Monoclinic Li4BiCo3O8 from first principles

The starting structure is that of Li4BiNi3O8 (R-3m), with Ni replaced by Co.

VASP relaxed the atoms and the lattice in PBE+U, with PBE PAW potentials (Li_sv, O, Co, Bi), a 520 eV cutoff, Gaussian smearing of 0.05 eV, U = 3.32 eV on Co d and 5×5×5 k-points along the computed cell's own vectors. r2SCAN was run once at that geometry, with no U, from the same starting spins. The spins are collinear and spin–orbit coupling is left out, so no moment has an orbital part. An atom's moment is the part within a sphere round it, so the atoms' moments needn't add up to the cell's. In a test, such moments on V to Ni lay typically 0.2 to 0.4 μB from measured ordered moments. In a test, a search of spin orders like the one below ended with antiparallel spins for three in four known antiferromagnets, and with parallel ones for seven in eight ferromagnets.

Computing times, on virtual CPUs of a shared Intel Xeon server
Method | k-points | Work | Runs | Total CPU time
PBE+U (VASP) | 5×5×5 | 1 cell of 16 atoms, relaxed | 36 | 26 h
r2SCAN (VASP) | 5×5×5 | 1 cell of 16 atoms, fixed geometry | 1 | 75 min
A total includes any relaxation, mostly from another method's geometry, and further runs for band edges, spin states, other properties or references, whose cells and meshes can differ.

The relaxed crystal lies within 0.1 Å of the higher symmetry R-3m. In a test of crystals so near a higher symmetry, about one in twenty had stopped over 1 meV per atom short of its minimum. In a metal, r2SCAN tends to overstate moments. The PBE+U formation energy is against the pure elements, each relaxed by the same method but with no U on Co. It includes the fitted corrections of Wang et al. (2021) that the Materials Project uses: −0.687 eV for each O and −1.638 eV for each Co. In a test on known compounds, such values lay typically 0.05 eV per atom from measured enthalpies, and over 0.18 in one case of ten. It doesn't show whether the crystal is stable against other compounds.

Net spin moment of the 16-atom cell: PBE+U gives 2.01 μB, r2SCAN gives 3.99 μB
Formation energy: PBE+U gives −1.677 eV/atom
Volume: PBE+U gives 10.01 Å³ per atom

In PBE+U the state given has antiparallel spins that don't cancel, and no gap or one of under 0.1 eV. Its spins started with sizes of 4 μB on Co. The crystal was first relaxed from a start with parallel spins, and one other pattern of signs was then tried at that geometry. That lay 72 meV per atom of Co below the first state, so it was relaxed in its turn and is the one given. The first had parallel spins, with a net moment of 9.96 μB for this cell. An order that wasn't tried may lie lower. The same was done from low starting moments on Co, which ended 63 meV per atom higher, with up to 1.0 μB on Co. The relaxation kept the symmetry of the atoms and their starting spins. Any distortions of under 0.02 Å were then averaged out. The crystal started in the space group R-3m and ended in C2/m. That change may belong to this one state at 0 K, and need not be seen in a sample. r2SCAN reached another spin state than PBE+U did.

The crystal is monoclinic, C2/m (No. 12), with a = 10.480 Å, b = 6.111 Å, c = 6.075 Å, β = 124.6°. These and the sites are of the conventional cell, and the computed one has 16 atoms.

Element | Site | Position | Spin moment in PBE+U (μB) | Spin moment in r2SCAN (μB)
Li | 2c | 0, 0, 1/2 | 0.00 | 0.00
Li | 4e | 1/4, 1/4, 0 | 0.00 | 0.00
Li | 2d | 0, 1/2, 1/2 | 0.00 | 0.00
O | 4i | 0.2483, 0, 0.2522 | 0.04 | 0.14
O | 8j | 0.0012, 0.2481, 0.2477 | −0.02 | 0.02
O | 4i | 0.2618, 0, 0.7237 | −0.11 | 0.20
Co | 4f | 1/4, 1/4, 1/2 | 2.46 | 2.87
Co | 2b | 0, 1/2, 0 | −2.73 | −2.62
Bi | 2a | 0, 0, 0 | 0.00 | −0.01